Relaxed structures: V2S3

Films of V2S3 with (10-11) faces were cut to different thicknesses. Each has the bulk's composition, and bare surfaces. The in-plane lattice was held at the bulk's, and all atoms relaxed.

V2S3 (R-3c), relaxed in PBEsol:
{"group": "R-3c", "cell": {"a": 5.575, "c": 16.664}, "sites": [["S", "18e", 0, 0.3421, 0.25], ["V", "12c", 0, 0, 0.1669]]}

The (10-11) surface of V2S3 (R-3c), 4.6 Å film, spin-polarized, relaxed in PBEsol:
10
Lattice="6.42 -0.0006 0 -2.4206 5.0226 0 0 0 16.7826" pbc="T T F"
S 0.324 2.133 6.751
S 3.401 1.097 6.909
S 3.996 4.066 7.304
V 1.174 4.066 7.62
V 1.393 0.95 8.394
V 5.027 2.144 8.389
V 2.825 4.05 9.162
S 0.003 4.05 9.478
S 3.018 1.996 9.874
S -0.325 0.961 10.031

The (10-11) surface of V2S3 (R-3c), 4.6 Å film, spin-polarized, relaxed in r2SCAN (doubtful):
10
Lattice="6.452 -0.0464 0 -2.4685 5.122 0 0 0 16.7826" pbc="T T F"
S 0.328 2.193 6.7
S 3.437 1.018 6.826
S 3.759 4.097 7.359
V 1.277 4.1 7.475
V 1.408 0.895 8.401
V 5.022 2.204 8.382
V 2.684 4.121 9.308
S 0.202 4.124 9.423
S 2.992 2.08 9.956
S -0.35 0.952 10.083

The (10-11) surface of V2S3 (R-3c), 7.0 Å film, spin-polarized, relaxed in PBEsol (doubtful):
15
Lattice="6.42 -0.0006 0 -2.4206 5.0226 0 0 0 19.1011" pbc="T T F"
S 4.411 0.924 6.216
S 1.194 1.769 6.927
V 1.673 4.023 7.201
V -0.87 2.456 7.626
S 3.642 3.736 8.048
S 0.301 4.293 8.862
V 0.805 0.498 9.069
S 5.217 1.485 9.551
V 2.319 4.322 10.032
S 2.085 2.058 10.239
S -1.981 4.12 11.053
V 4.252 1.83 11.475
V 1.441 0.817 11.9
S 1.082 4.81 12.174
S -0.262 1.767 12.885

The (10-11) surface of V2S3 (R-3c), 7.0 Å film, spin-polarized, relaxed in r2SCAN (doubtful):
15
Lattice="6.452 -0.0464 0 -2.4685 5.122 0 0 0 19.1011" pbc="T T F"
S 4.257 0.837 5.915
S 1.041 1.814 6.66
V 1.636 4.041 6.972
V 5.326 2.246 7.42
S 3.684 3.861 7.844
S 0.265 4.283 8.713
V 0.929 0.642 8.791
S 5.275 1.384 9.551
V 2.111 4.368 10.31
S 2.146 2.034 10.388
S 4.329 4.172 11.257
V 4.569 1.881 11.681
V 1.481 0.81 12.129
S 1.125 5.01 12.441
S -0.114 1.887 13.186

The (10-11) surface of V2S3 (R-3c), 9.3 Å film, relaxed in PBEsol:
20
Lattice="6.42 -0.0006 0 -2.4206 5.0226 0 0 0 21.4197" pbc="T T F"
S 2.038 4.932 5.666
S 0.512 1.68 6.997
V 1.846 3.471 7.209
V 4.834 1.041 7.658
S 3.925 3.287 8.02
S 0.58 4.722 8.54
V 0.726 0.344 8.949
S 5.272 1.402 9.812
V 2.51 4.135 9.763
S 1.83 1.986 10.387
S -1.831 4.203 11.033
S 1.147 4.786 11.608
V 3.909 2.053 11.657
V 1.694 0.823 12.471
S -0.581 1.467 12.88
S 2.494 2.901 13.399
V 4.006 0.125 13.762
V 4.574 2.718 14.21
S -0.513 4.509 14.423
S 4.382 1.256 15.754

The (10-11) surface of V2S3 (R-3c), 9.3 Å film, relaxed in r2SCAN:
20
Lattice="6.452 -0.0464 0 -2.4685 5.122 0 0 0 21.4197" pbc="T T F"
S 1.995 5.082 5.601
S 0.611 1.693 6.924
V 1.803 3.621 7.156
V 4.903 1.08 7.594
S 3.898 3.333 7.933
S 0.556 4.845 8.512
V 0.677 0.354 8.903
V 2.501 4.209 9.716
S 5.285 1.381 9.782
S 1.826 2.02 10.389
S -1.87 4.27 11.031
S 1.122 4.863 11.638
V 3.907 2.035 11.704
V 1.747 0.814 12.516
S -0.601 1.445 12.908
S 2.509 2.911 13.486
V 3.973 0.041 13.826
V 4.604 2.623 14.264
S -0.656 4.597 14.496
S 4.412 1.162 15.819
